Relaxed structures: KMgBi

In KMgBi, every K atom was replaced by Na, Rb or Cs. Each began in the structure of KMgBi, and the atoms and the lattice relaxed within its symmetry.

KMgBi (P4/nmm), relaxed in PBEsol+SOC (our DFT code):
{"group": "P4/nmm", "origin": 2, "cell": {"a": 4.866, "c": 8.402}, "sites": [["Bi", "2c", 0.25, 0.25, 0.7927], ["K", "2c", 0.25, 0.25, 0.3482], ["Mg", "2a", 0.25, 0.75, 0]]}

KMgBi (P4/nmm), relaxed in LDA (SIESTA):
{"group": "P4/nmm", "origin": 2, "cell": {"a": 4.794, "c": 8.219}, "sites": [["Bi", "2c", 0.25, 0.25, 0.7869], ["K", "2c", 0.25, 0.25, 0.3488], ["Mg", "2a", 0.25, 0.75, 0]]}

NaMgBi (P4/nmm), relaxed in PBEsol (VASP):
{"group": "P4/nmm", "origin": 2, "cell": {"a": 4.685, "c": 7.783}, "sites": [["Bi", "2c", 0.25, 0.25, 0.7669], ["Mg", "2a", 0.25, 0.75, 0], ["Na", "2c", 0.25, 0.25, 0.3515]]}

NaMgBi (P4/nmm), relaxed in revTPSS (VASP):
{"group": "P4/nmm", "origin": 2, "cell": {"a": 4.71, "c": 7.843}, "sites": [["Bi", "2c", 0.25, 0.25, 0.7662], ["Mg", "2a", 0.25, 0.75, 0], ["Na", "2c", 0.25, 0.25, 0.3473]]}

RbMgBi (P4/nmm), relaxed in revTPSS (VASP):
{"group": "P4/nmm", "origin": 2, "cell": {"a": 4.988, "c": 8.769}, "sites": [["Bi", "2c", 0.25, 0.25, 0.8061], ["Mg", "2a", 0.25, 0.75, 0], ["Rb", "2c", 0.25, 0.25, 0.3444]]}

CsMgBi (P4/nmm), relaxed in PBEsol+SOC (our DFT code):
{"group": "P4/nmm", "origin": 2, "cell": {"a": 4.998, "c": 9.017}, "sites": [["Bi", "2c", 0.25, 0.25, 0.8142], ["Cs", "2c", 0.25, 0.25, 0.3489], ["Mg", "2a", 0.25, 0.75, 0]]}

CsMgBi (P4/nmm), relaxed in revTPSS (VASP):
{"group": "P4/nmm", "origin": 2, "cell": {"a": 5.053, "c": 9.138}, "sites": [["Bi", "2c", 0.25, 0.25, 0.8179], ["Cs", "2c", 0.25, 0.25, 0.345], ["Mg", "2a", 0.25, 0.75, 0]]}

CsMgBi (P4/nmm), relaxed in LDA (SIESTA):
{"group": "P4/nmm", "origin": 2, "cell": {"a": 4.927, "c": 8.822}, "sites": [["Bi", "2c", 0.25, 0.25, 0.8094], ["Cs", "2c", 0.25, 0.25, 0.3534], ["Mg", "2a", 0.25, 0.75, 0]]}

RbMgBi (P4/nmm), held on the lattice of KMgBi, relaxed in r2SCAN (our DFT code):
{"group": "P4/nmm", "origin": 2, "cell": {"a": 4.901, "c": 8.409}, "sites": [["Bi", "2c", 0.25, 0.25, 0.8012], ["Mg", "2a", 0.25, 0.75, 0], ["Rb", "2c", 0.25, 0.25, 0.3542]]}

RbMgBi (P4/nmm), held on the lattice of KMgBi, relaxed in PBEsol (VASP):
{"group": "P4/nmm", "origin": 2, "cell": {"a": 4.865, "c": 8.365}, "sites": [["Bi", "2c", 0.25, 0.25, 0.7981], ["Mg", "2a", 0.25, 0.75, 0], ["Rb", "2c", 0.25, 0.25, 0.3523]]}

RbMgBi (P4/nmm), held on the lattice of KMgBi, relaxed in revTPSS (VASP):
{"group": "P4/nmm", "origin": 2, "cell": {"a": 4.91, "c": 8.478}, "sites": [["Bi", "2c", 0.25, 0.25, 0.8002], ["Mg", "2a", 0.25, 0.75, 0], ["Rb", "2c", 0.25, 0.25, 0.3499]]}
